Relaxed structures: InSbSe3

The amount of Pb in a sheet of InSbSe3 was varied, by putting it in place of one In atom in cells of 35 and 20 atoms. In each cell the atoms and the in-plane lattice relaxed.

A sheet of InSbSe3, relaxed in r2SCAN+rVV10:
5
Lattice="-3.9965 0 0 1.9982 -3.4611 0 0 0 19.692" pbc="T T F"
Se 0 -2.307 6.573
In -1.998 -1.154 7.885
Se 0 0 9.697
Sb 0 -2.307 11.59
Se -1.998 -1.154 13.13

A sheet of InSbSe3, relaxed in HSE06:
5
Lattice="-4.0124 0 0 2.0062 -3.4748 0 0 0 19.692" pbc="T T F"
Se 0 -2.317 6.596
In -2.006 -1.158 7.89
Se 0 0 9.706
Sb 0 -2.317 11.583
Se -2.006 -1.158 13.1

A sheet of InSbSe3, relaxed in HSEsol:
5
Lattice="-3.9737 0 0 1.9868 -3.4413 0 0 0 19.692" pbc="T T F"
Se 0 -2.294 6.623
In -1.987 -1.147 7.911
Se 0 0 9.704
Sb 0 -2.294 11.562
Se -1.987 -1.147 13.075

Pb substituting for In in a sheet of InSbSe3, 14.3% Pb, spin-polarized, relaxed in r2SCAN:
35
Lattice="-8.0806 -6.998 0 10.1008 -3.499 0 0 0 19.692" pbc="T T F"
Se 0.051 -9.225 6.461
Se 5.943 -5.841 6.461
Se 0.066 -2.43 6.461
Se -6.04 -5.874 6.604
Se -2.067 -5.828 6.604
Se 2.02 -5.832 6.582
Se 4.067 -2.294 6.604
Pb 8.081 -4.665 7.841
In -1.949 -8.171 7.859
In 2.051 -8.155 7.885
In -0.008 -4.697 7.885
In -4.07 -4.601 7.859
In 4.017 -4.643 7.885
In 1.979 -1.225 7.859
Se -0.022 -7.039 9.668
Se 4.087 -6.997 9.668
Se -7.924 -6.919 9.743
Se -2.029 -3.674 9.743
Se 1.996 -3.459 9.668
Se 5.913 -3.403 9.743
Se -4.04 -6.998 9.866
Sb -0.038 -9.316 11.643
Sb -6.078 -5.866 11.563
Sb 6.067 -5.872 11.643
Sb -2.042 -5.799 11.563
Sb 2.02 -5.832 11.616
Sb 0.032 -2.307 11.643
Sb 4.079 -2.33 11.563
Se -2.019 -8.306 13.15
Se 1.907 -8.108 13.118
Se 4.048 -4.792 13.118
Se 8.081 -4.665 13.14
Se -3.918 -4.593 13.15
Se 0.106 -4.595 13.118
Se 1.897 -1.096 13.15

Pb substituting for In in a sheet of InSbSe3, 14.3% Pb, spin-polarized, relaxed in PBEsol:
35
Lattice="-8.0015 -6.9295 0 10.0018 -3.4647 0 0 0 19.692" pbc="T T F"
Se 0.016 -9.116 6.493
Se 5.886 -5.823 6.493
Se 0.099 -2.386 6.493
Se -5.995 -5.803 6.604
Se -2.028 -5.766 6.604
Se 2 -5.775 6.611
Se 4.022 -2.29 6.604
In -1.976 -8.074 7.909
In 2.015 -8.087 7.907
In -4.022 -4.604 7.909
In -0.01 -4.631 7.907
In 3.996 -4.605 7.907
Pb 8.001 -4.62 7.872
In 1.997 -1.181 7.909
Se -0.012 -6.95 9.707
Se 4.024 -6.93 9.707
Se 1.989 -3.444 9.707
Se -7.892 -6.868 9.752
Se -4.001 -6.929 9.773
Se -2.002 -3.591 9.752
Se 5.893 -3.401 9.752
Sb -0.019 -9.239 11.577
Sb -5.998 -5.775 11.574
Sb -2.002 -5.777 11.574
Sb 2 -5.775 11.553
Sb 6.01 -5.791 11.577
Sb 0.01 -2.294 11.577
Sb 3.999 -2.307 11.574
Se -1.988 -8.177 13.127
Se 1.946 -8.055 13.088
Se 4.003 -4.681 13.088
Se -3.927 -4.563 13.127
Se 0.052 -4.587 13.088
Se 8.001 -4.62 13.103
Se 1.914 -1.12 13.127

Pb substituting for In in a sheet of InSbSe3, 14.3% Pb, spin-polarized, relaxed in r2SCAN+rVV10:
35
Lattice="-8.0284 -6.9528 0 10.0355 -3.4764 0 0 0 19.692" pbc="T T F"
Se 0.03 -9.159 6.475
Se 5.91 -5.824 6.475
Se 0.081 -2.399 6.475
Se -6.011 -5.827 6.596
Se -2.041 -5.787 6.596
Se 2.007 -5.794 6.58
Se 4.037 -2.292 6.596
Pb 8.028 -4.635 7.85
In -1.966 -8.107 7.882
In 2.029 -8.104 7.89
In -0.004 -4.658 7.89
In -4.039 -4.602 7.882
In 3.997 -4.62 7.89
In 1.99 -1.197 7.882
Se -0.011 -6.984 9.681
Se -7.896 -6.883 9.745
Se 4.047 -6.947 9.681
Se -2.013 -3.626 9.745
Se 1.986 -3.451 9.681
Se 5.895 -3.397 9.745
Se -4.014 -6.953 9.801
Sb -0.031 -9.262 11.624
Sb -6.037 -5.816 11.568
Sb -2.019 -5.77 11.568
Sb 2.007 -5.794 11.591
Sb 6.03 -5.825 11.624
Sb 0.023 -2.295 11.624
Sb 4.041 -2.32 11.568
Se -2.005 -8.228 13.147
Se 1.93 -8.072 13.113
Se 4.019 -4.722 13.113
Se -3.914 -4.575 13.147
Se 0.073 -4.588 13.113
Se 8.028 -4.635 13.137
Se 1.905 -1.102 13.147

Pb substituting for In in a sheet of InSbSe3, 14.3% Pb, spin-polarized, relaxed in HSEsol:
35
Lattice="-7.9761 -6.9075 0 9.9701 -3.4538 0 0 0 19.692" pbc="T T F"
Se 0.031 -9.108 6.52
Se 5.878 -5.78 6.52
Se 0.073 -2.381 6.52
Se -5.97 -5.788 6.638
Se -2.028 -5.751 6.638
Se 1.994 -5.756 6.612
Se 4.009 -2.276 6.638
In -1.953 -8.056 7.908
In 2.021 -8.045 7.915
In -4.011 -4.571 7.908
In -0.002 -4.635 7.915
In 3.963 -4.588 7.915
Pb 7.976 -4.605 7.855
In 1.976 -1.189 7.908
Se -0.014 -6.939 9.676
Se 4.022 -6.904 9.676
Se -7.852 -6.839 9.739
Se -1.997 -3.596 9.739
Se 1.974 -3.426 9.676
Se 5.861 -3.38 9.739
Se -3.988 -6.908 9.809
Sb -6.006 -5.787 11.541
Sb -2.009 -5.72 11.541
Sb 4.027 -2.307 11.541
Sb -0.034 -9.199 11.61
Sb 1.994 -5.756 11.579
Sb 5.989 -5.791 11.61
Sb 0.027 -2.279 11.61
Se -1.994 -8.17 13.103
Se 1.916 -8.019 13.074
Se 3.992 -4.692 13.074
Se 0.073 -4.558 13.074
Se 7.976 -4.605 13.097
Se -3.891 -4.55 13.103
Se 1.898 -1.095 13.103

Pb substituting for In in a sheet of InSbSe3, 25% Pb, spin-polarized, relaxed in r2SCAN:
20
Lattice="-8.1133 0 0 4.0567 -7.0264 0 0 0 19.692" pbc="T T F"
Se 2.028 -5.743 6.522
Se -4.154 -2.398 6.522
Se 0.097 -2.398 6.522
Se -2.028 -5.855 6.56
Pb -2.028 -1.171 7.849
In -4.04 -4.694 7.893
In -0.016 -4.694 7.893
In -6.085 -1.152 7.893
Se -3.948 -6.963 9.735
Se -0.109 -6.963 9.735
Se -2.028 -3.639 9.735
Se 2.028 -3.513 9.713
Sb -2.028 -5.855 11.492
Sb 2.028 -5.817 11.643
Sb -4.09 -2.361 11.643
Sb 0.033 -2.361 11.643
Se -4.126 -4.644 13.124
Se 0.07 -4.644 13.124
Se -6.085 -1.252 13.124
Se -2.028 -1.171 13.136

Pb substituting for In in a sheet of InSbSe3, 25% Pb, spin-polarized, relaxed in PBEsol:
20
Lattice="-8.0338 0 0 4.0169 -6.9575 0 0 0 19.692" pbc="T T F"
Se 2.008 -5.686 6.528
Se -4.114 -2.375 6.528
Se 0.097 -2.375 6.528
Se -2.008 -5.798 6.592
In -4.009 -4.643 7.917
In -0.007 -4.643 7.917
In -6.025 -1.151 7.917
Pb -2.008 -1.16 7.885
Se -3.928 -6.906 9.75
Se -0.089 -6.906 9.75
Se -2.008 -3.582 9.75
Se 2.008 -3.479 9.709
Sb -2.008 -5.798 11.556
Sb 2.008 -5.777 11.584
Sb -4.035 -2.329 11.584
Sb 0.018 -2.329 11.584
Se -4.079 -4.602 13.108
Se 0.062 -4.602 13.108
Se -6.025 -1.232 13.108
Se -2.008 -1.16 13.095

Pb substituting for In in a sheet of InSbSe3, 25% Pb, spin-polarized, relaxed in r2SCAN+rVV10:
20
Lattice="-8.0594 0 0 4.0297 -6.9796 0 0 0 19.692" pbc="T T F"
Se 2.015 -5.708 6.515
Se -4.124 -2.381 6.515
Se 0.094 -2.381 6.515
Se -2.015 -5.816 6.569
In -4.019 -4.659 7.9
In -0.011 -4.659 7.9
In -6.045 -1.151 7.9
Pb -2.015 -1.163 7.856
Se -3.932 -6.923 9.738
Se -0.098 -6.923 9.738
Se -2.015 -3.603 9.738
Se 2.015 -3.49 9.703
Sb -2.015 -5.816 11.509
Sb 2.015 -5.785 11.63
Sb -4.057 -2.342 11.63
Sb 0.027 -2.342 11.63
Se -4.091 -4.618 13.128
Se 0.061 -4.618 13.128
Se -6.045 -1.234 13.128
Se -2.015 -1.163 13.134

Pb substituting for In in a sheet of InSbSe3, 25% Pb, spin-polarized, relaxed in HSE06:
20
Lattice="-8.0953 0 0 4.0476 -7.0107 0 0 0 19.692" pbc="T T F"
Se 2.024 -5.733 6.545
Se -4.142 -2.391 6.545
Se 0.094 -2.391 6.545
Se -2.024 -5.842 6.557
In -4.024 -4.687 7.893
In -0.023 -4.687 7.893
Pb -2.024 -1.168 7.865
In -6.071 -1.142 7.893
Se -3.92 -6.937 9.741
Se -0.128 -6.937 9.741
Se -2.024 -3.653 9.741
Se 2.024 -3.505 9.721
Sb -2.024 -5.842 11.485
Sb 2.024 -5.791 11.635
Sb -4.092 -2.363 11.635
Sb 0.045 -2.363 11.635
Se -4.14 -4.62 13.11
Se 0.093 -4.62 13.11
Se -6.071 -1.276 13.11
Se -2.024 -1.168 13.102

Pb substituting for In in a sheet of InSbSe3, 25% Pb, spin-polarized, relaxed in HSEsol:
20
Lattice="-8.0071 0 0 4.0036 -6.9344 0 0 0 19.692" pbc="T T F"
Se -2.002 -5.779 6.591
Se 2.002 -5.671 6.567
Se -4.097 -2.366 6.567
Se 0.094 -2.366 6.567
In -3.984 -4.634 7.918
In -0.019 -4.634 7.918
Pb -2.002 -1.156 7.887
In -6.005 -1.133 7.918
Se -3.888 -6.867 9.742
Se -0.116 -6.867 9.742
Se -2.002 -3.601 9.742
Se 2.002 -3.467 9.711
Sb -2.002 -5.779 11.505
Sb 2.002 -5.738 11.599
Sb -4.039 -2.332 11.599
Sb 0.035 -2.332 11.599
Se -4.093 -4.571 13.086
Se 0.089 -4.571 13.086
Se -6.005 -1.259 13.086
Se -2.002 -1.156 13.07
